Relaxed structures: LaP2

In LaP2, one La atom in 8 (site 3 of 4) was replaced by Sr, Ba or Pr. All runs used one cell of 24 atoms, in which the atoms and the lattice relaxed.

LaP2 (Cc), relaxed in r2SCAN:
{"group": "Cc", "cell": {"a": 12.597, "b": 14.034, "c": 8.881, "beta": 134.65}, "sites": [["La", "4a", 0.1186, 0.3081, 0.9409], ["La", "4a", 0.3223, 0.2721, 0.7448], ["La", "4a", 0.3954, 0.0428, 0.5871], ["La", "4a", 0.4989, 0.4624, 0.4978], ["P", "4a", 0.0337, 0.3848, 0.5371], ["P", "4a", 0.037, 0.2557, 0.1909], ["P", "4a", 0.1034, 0.1309, 0.3928], ["P", "4a", 0.1775, 0.1278, 0.8427], ["P", "4a", 0.1854, 0.4653, 0.544], ["P", "4a", 0.2049, 0.3711, 0.3519], ["P", "4a", 0.2943, 0.1206, 0.1794], ["P", "4a", 0.435, 0.3668, 0.1422]]}

Sr substituting for La (site 3 of 4) in LaP2 (Cc), 1 in 8, relaxed in r2SCAN:
24
Lattice="6.2523 0.0073 -6.3318 -6.3644 -0.0005 -6.3646 -6.304 7.0184 -0.0203" pbc="T T T"
P -1.511 1.877 -10.472
P -3.452 5.435 -9.831
P -5.305 6.541 -9.811
P -5.257 1.82 -8.854
P -6.754 5.198 -8.616
Sr -2.564 3.256 -7.95
P -5.655 3.58 -7.598
La -4.472 6.383 -6.925
P -2.122 0.527 -6.579
P -0.228 1.566 -6.563
La -6.371 0.509 -6.35
La -8.227 4.323 -6.018
P -2.018 5.207 -5.623
P -3.56 1.827 -5.407
P 3.039 1.805 -5.341
La 0.594 3.808 -4.725
P -2.466 3.449 -4.389
P -5.765 5.354 -4.326
La -1.334 0.594 -3.699
La -3.187 6.526 -3.157
La -5.052 2.681 -2.821
P -6.359 5.22 -2.199
P -2.613 1.668 -1.14
P -4.577 5.137 -0.916

Sr substituting for La (site 3 of 4) in LaP2 (Cc), 1 in 8, relaxed in PBEsol:
24
Lattice="6.139 0.002 -6.2203 -6.2523 0.0021 -6.2557 -6.1957 6.9083 -0.02" pbc="T T T"
P -1.472 1.846 -10.26
P -3.383 5.343 -9.654
P -5.234 6.477 -9.662
P -5.128 1.77 -8.735
P -6.682 5.124 -8.464
Sr -2.517 3.186 -7.793
P -5.546 3.505 -7.451
La -4.395 6.275 -6.82
P -2.104 0.468 -6.493
P -0.212 1.546 -6.44
La -6.263 0.533 -6.25
La -8.08 4.263 -5.902
P -1.954 5.146 -5.552
P -3.55 1.781 -5.313
P 2.957 1.758 -5.225
La 0.584 3.76 -4.636
P -2.417 3.403 -4.296
P -5.66 5.242 -4.276
La -1.311 0.597 -3.659
La -3.138 6.393 -3.103
La -4.972 2.631 -2.758
P -6.266 5.162 -2.144
P -2.562 1.671 -1.14
P -4.479 5.064 -0.87

Ba substituting for La (site 3 of 4) in LaP2 (Cc), 1 in 8, relaxed in r2SCAN:
24
Lattice="6.2813 -0.0087 -6.3601 -6.4186 0.0201 -6.4174 -6.3661 7.0591 -0.0349" pbc="T T T"
P -1.528 1.874 -10.602
P -3.56 5.509 -9.946
P -5.414 6.611 -9.9
P -5.36 1.859 -8.932
P -6.856 5.266 -8.69
Ba -2.591 3.296 -7.994
P -5.77 3.64 -7.692
La -4.539 6.409 -6.994
P -2.122 0.486 -6.585
P -0.216 1.529 -6.56
La -6.43 0.525 -6.427
La -8.311 4.356 -6.084
P -2.07 5.275 -5.589
P -3.578 1.797 -5.406
P 3.044 1.798 -5.376
La 0.565 3.834 -4.744
P -2.492 3.456 -4.423
P -5.802 5.378 -4.369
La -1.358 0.588 -3.72
La -3.243 6.57 -3.177
La -5.069 2.68 -2.852
P -6.344 5.272 -2.246
P -2.65 1.674 -1.154
P -4.601 5.17 -0.927

Ba substituting for La (site 3 of 4) in LaP2 (Cc), 1 in 8, relaxed in PBEsol:
24
Lattice="6.1645 -0.016 -6.2465 -6.299 0.0229 -6.3025 -6.2535 6.9475 -0.0317" pbc="T T T"
P -1.487 1.836 -10.377
P -3.488 5.41 -9.761
P -5.337 6.541 -9.743
P -5.216 1.808 -8.809
P -6.775 5.189 -8.525
Ba -2.538 3.234 -7.829
P -5.653 3.558 -7.542
La -4.45 6.299 -6.886
P -2.101 0.434 -6.505
P -0.194 1.513 -6.438
La -6.308 0.547 -6.321
La -8.153 4.291 -5.955
P -2.002 5.212 -5.505
P -3.563 1.746 -5.309
P 2.955 1.744 -5.254
La 0.553 3.783 -4.654
P -2.446 3.41 -4.32
P -5.692 5.263 -4.325
La -1.331 0.588 -3.677
La -3.199 6.434 -3.111
La -4.995 2.639 -2.783
P -6.243 5.226 -2.195
P -2.59 1.678 -1.15
P -4.504 5.089 -0.873
